Relaxed structures: Cs2NaFeCl6

Films of Cs2NaFeCl6 with (110) faces were cut to different thicknesses. Each has the bulk's composition, and bare surfaces. The in-plane lattice was held at the bulk's, and all atoms relaxed.

Cs2NaFeCl6 (Fm-3m), spin-polarized, relaxed in HSE06:
{"group": "Fm-3m", "cell": {"a": 10.449}, "sites": [["Cl", "24e", 0, 0, 0.2702], ["Cs", "8c", 0.25, 0.25, 0.25], ["Fe", "4b", 0, 0, 0.5], ["Na", "4a", 0, 0, 0]]}

The (110) surface of Cs2NaFeCl6 (Fm-3m), 7.3 Å film, spin-polarized, relaxed in HSE06:
20
Lattice="7.3892 0 0 0 10.45 0 0 0 19.991" pbc="T T F"
Cl 1.968 0 6.579
Cl 5.421 0 6.579
Fe 3.695 0 8.043
Cl 3.695 2.477 8.155
Cl 3.695 7.973 8.155
Cs 0 2.395 8.283
Cs 0 8.055 8.283
Na 3.695 5.225 8.365
Cl 2.064 0 9.983
Cl 5.325 0 9.983
Cl 1.631 5.225 10.008
Cl 5.759 5.225 10.008
Na 0 0 11.626
Cs 3.695 2.83 11.708
Cs 3.695 7.62 11.708
Cl 0 2.748 11.836
Cl 0 7.701 11.836
Fe 0 5.225 11.948
Cl 1.727 5.225 13.412
Cl 5.663 5.225 13.412

The (110) surface of Cs2NaFeCl6 (Fm-3m), 7.3 Å film, spin-polarized, relaxed in PBEsol:
20
Lattice="7.2547 0 0 0 10.2597 0 0 0 19.991" pbc="T T F"
Cl 1.896 0 6.618
Cl 5.358 0 6.618
Fe 3.627 0 8.039
Cl 3.627 2.441 8.164
Cl 3.627 7.819 8.164
Na 3.627 5.13 8.306
Cs 0 2.346 8.382
Cs 0 7.914 8.382
Cl 2.017 0 9.996
Cl 5.238 0 9.996
Cl 1.611 5.13 9.995
Cl 5.644 5.13 9.995
Cs 3.627 2.784 11.609
Cs 3.627 7.476 11.609
Na 0 0 11.685
Cl 0 2.689 11.827
Cl 0 7.571 11.827
Fe 0 5.13 11.952
Cl 1.731 5.13 13.373
Cl 5.524 5.13 13.373

The (110) surface of Cs2NaFeCl6 (Fm-3m), 7.3 Å film, spin-polarized, relaxed in r2SCAN:
20
Lattice="7.3244 0 0 0 10.3583 0 0 0 19.991" pbc="T T F"
Cl 1.931 0 6.566
Cl 5.393 0 6.566
Fe 3.662 0 8.02
Cl 3.662 2.471 8.146
Cl 3.662 7.888 8.146
Cs 0 2.392 8.311
Na 3.662 5.179 8.339
Cs 0 7.966 8.311
Cl 2.029 0 9.975
Cl 5.296 0 9.975
Cl 1.633 5.179 10.016
Cl 5.691 5.179 10.016
Na 0 0 11.652
Cs 3.662 2.787 11.68
Cs 3.662 7.572 11.68
Cl 0 2.708 11.845
Cl 0 7.65 11.845
Fe 0 5.179 11.971
Cl 1.731 5.179 13.425
Cl 5.594 5.179 13.425

The (110) surface of Cs2NaFeCl6 (Fm-3m), 10.9 Å film, spin-polarized, relaxed in HSE06:
30
Lattice="7.3892 0 0 0 10.45 0 0 0 23.6184" pbc="T T F"
Cl 1.991 0 6.473
Cl 5.398 0 6.473
Fe 3.695 0 7.975
Cl 3.695 2.5 8.103
Cl 3.695 7.95 8.103
Cs 0 2.341 8.181
Cs 0 8.109 8.181
Na 3.695 5.225 8.381
Cl 2.017 0 9.845
Cl 5.372 0 9.845
Cl 1.663 5.225 10.086
Cl 5.727 5.225 10.086
Na 0 0 11.809
Cs 3.695 2.514 11.809
Cl 0 2.838 11.809
Fe 0 5.225 11.809
Cl 0 7.612 11.809
Cs 3.695 7.935 11.809
Cl 1.663 5.225 13.532
Cl 5.727 5.225 13.532
Cl 2.017 0 13.773
Cl 5.372 0 13.773
Na 3.695 5.225 15.238
Cs 0 2.341 15.437
Cs 0 8.109 15.437
Cl 3.695 2.5 15.516
Cl 3.695 7.95 15.516
Fe 3.695 0 15.643
Cl 1.991 0 17.146
Cl 5.398 0 17.146

The (110) surface of Cs2NaFeCl6 (Fm-3m), 10.9 Å film, spin-polarized, relaxed in PBEsol:
30
Lattice="7.2547 0 0 0 10.2597 0 0 0 23.6184" pbc="T T F"
Cl 1.92 0 6.548
Cl 5.335 0 6.548
Fe 3.627 0 8.012
Cl 3.627 2.461 8.163
Cl 3.627 7.798 8.163
Cs 0 2.299 8.312
Cs 0 7.961 8.312
Na 3.627 5.13 8.351
Cl 1.976 0 9.894
Cl 5.279 0 9.894
Cl 1.65 5.13 10.103
Cl 5.604 5.13 10.103
Na 0 0 11.809
Cs 3.627 2.476 11.809
Cl 0 2.762 11.809
Fe 0 5.13 11.809
Cl 0 7.497 11.809
Cs 3.627 7.784 11.809
Cl 1.65 5.13 13.516
Cl 5.604 5.13 13.516
Cl 1.976 0 13.724
Cl 5.279 0 13.724
Cs 0 2.299 15.307
Na 3.627 5.13 15.267
Cs 0 7.961 15.307
Cl 3.627 2.461 15.455
Cl 3.627 7.798 15.455
Fe 3.627 0 15.606
Cl 1.92 0 17.07
Cl 5.335 0 17.07

The (110) surface of Cs2NaFeCl6 (Fm-3m), 10.9 Å film, spin-polarized, relaxed in r2SCAN:
30
Lattice="7.3244 0 0 0 10.3583 0 0 0 23.6184" pbc="T T F"
Cl 1.954 0 6.492
Cl 5.37 0 6.492
Fe 3.662 0 7.989
Cl 3.662 2.494 8.125
Cl 3.662 7.864 8.125
Cs 0 2.347 8.229
Cs 0 8.011 8.229
Na 3.662 5.179 8.352
Cl 1.987 0 9.869
Cl 5.337 0 9.869
Cl 1.667 5.179 10.089
Cl 5.657 5.179 10.089
Na 0 0 11.809
Cs 3.662 2.507 11.809
Cl 0 2.791 11.809
Fe 0 5.179 11.809
Cl 0 7.567 11.809
Cs 3.662 7.851 11.809
Cl 1.667 5.179 13.53
Cl 5.657 5.179 13.53
Cl 1.987 0 13.749
Cl 5.337 0 13.749
Na 3.662 5.179 15.267
Cs 0 2.347 15.389
Cs 0 8.011 15.389
Cl 3.662 2.494 15.493
Cl 3.662 7.864 15.493
Fe 3.662 0 15.629
Cl 1.954 0 17.126
Cl 5.37 0 17.126

The (110) surface of Cs2NaFeCl6 (Fm-3m), 14.5 Å film, spin-polarized, relaxed in HSE06:
40
Lattice="7.3892 0 0 0 10.45 0 0 0 27.2458" pbc="T T F"
Cl 1.987 0 6.463
Cl 5.402 0 6.463
Fe 3.695 0 7.961
Cl 3.695 2.492 8.084
Cl 3.695 7.958 8.084
Cs 0 2.349 8.166
Cs 0 8.101 8.166
Na 3.695 5.225 8.334
Cl 2.02 0 9.843
Cl 5.369 0 9.843
Cl 1.647 5.225 10.007
Cl 5.742 5.225 10.007
Cs 3.695 2.569 11.743
Cs 3.695 7.881 11.743
Na 0 0 11.769
Cl 0 2.829 11.775
Fe 0 5.225 11.777
Cl 0 7.621 11.775
Cl 1.717 5.225 13.422
Cl 5.673 5.225 13.422
Cl 1.978 0 13.824
Cl 5.411 0 13.824
Fe 3.695 0 15.469
Cl 3.695 2.396 15.471
Cs 0 2.656 15.503
Na 3.695 5.225 15.476
Cs 0 7.794 15.503
Cl 3.695 8.054 15.471
Cl 2.048 0 17.239
Cl 5.341 0 17.239
Cl 1.675 5.225 17.402
Cl 5.715 5.225 17.402
Na 0 0 18.912
Cs 3.695 2.876 19.08
Cs 3.695 7.574 19.08
Cl 0 2.733 19.161
Cl 0 7.716 19.161
Fe 0 5.225 19.284
Cl 1.707 5.225 20.782
Cl 5.682 5.225 20.782

The (110) surface of Cs2NaFeCl6 (Fm-3m), 14.5 Å film, spin-polarized, relaxed in PBEsol:
40
Lattice="7.2547 0 0 0 10.2597 0 0 0 27.2458" pbc="T T F"
Cl 1.915 0 6.572
Cl 5.34 0 6.572
Fe 3.627 0 8.027
Cl 3.627 2.452 8.176
Cl 3.627 7.807 8.176
Cs 0 2.309 8.337
Na 3.627 5.13 8.337
Cs 0 7.95 8.337
Cl 1.979 0 9.928
Cl 5.275 0 9.928
Cl 1.631 5.13 10.053
Cl 5.624 5.13 10.053
Na 0 0 11.81
Cs 3.627 2.53 11.765
Cl 0 2.755 11.823
Fe 0 5.13 11.819
Cl 0 7.504 11.823
Cs 3.627 7.73 11.765
Cl 1.705 5.13 13.436
Cl 5.55 5.13 13.436
Cl 1.922 0 13.81
Cl 5.332 0 13.81
Fe 3.627 0 15.426
Cl 3.627 2.374 15.422
Na 3.627 5.13 15.436
Cl 3.627 7.885 15.422
Cs 0 2.6 15.481
Cs 0 7.66 15.481
Cl 1.996 0 17.193
Cl 5.258 0 17.193
Cl 1.648 5.13 17.318
Cl 5.607 5.13 17.318
Na 0 0 18.909
Cs 3.627 2.821 18.909
Cs 3.627 7.439 18.909
Cl 0 2.677 19.069
Cl 0 7.582 19.069
Fe 0 5.13 19.219
Cl 1.712 5.13 20.674
Cl 5.542 5.13 20.674

The (110) surface of Cs2NaFeCl6 (Fm-3m), 14.5 Å film, spin-polarized, relaxed in r2SCAN:
40
Lattice="7.3244 0 0 0 10.3583 0 0 0 27.2458" pbc="T T F"
Cl 1.95 0 6.491
Cl 5.374 0 6.491
Fe 3.662 0 7.98
Cl 3.662 2.486 8.115
Cl 3.662 7.872 8.115
Cs 0 2.356 8.229
Cs 0 8.002 8.229
Na 3.662 5.179 8.326
Cl 1.991 0 9.877
Cl 5.334 0 9.877
Cl 1.652 5.179 10.034
Cl 5.673 5.179 10.034
Na 0 0 11.778
Cs 3.662 2.555 11.755
Cl 0 2.783 11.803
Fe 0 5.179 11.808
Cl 0 7.576 11.803
Cs 3.662 7.803 11.755
Cl 1.717 5.179 13.448
Cl 5.607 5.179 13.448
Cl 1.945 0 13.798
Cl 5.379 0 13.798
Fe 3.662 0 15.438
Cl 3.662 2.397 15.443
Cl 3.662 7.962 15.443
Cs 0 2.624 15.491
Na 3.662 5.179 15.468
Cs 0 7.734 15.491
Cl 2.011 0 17.212
Cl 5.314 0 17.212
Cl 1.672 5.179 17.369
Cl 5.653 5.179 17.369
Na 0 0 18.92
Cs 3.662 2.823 19.017
Cs 3.662 7.535 19.017
Cl 0 2.693 19.131
Cl 0 7.665 19.131
Fe 0 5.179 19.266
Cl 1.712 5.179 20.755
Cl 5.612 5.179 20.755
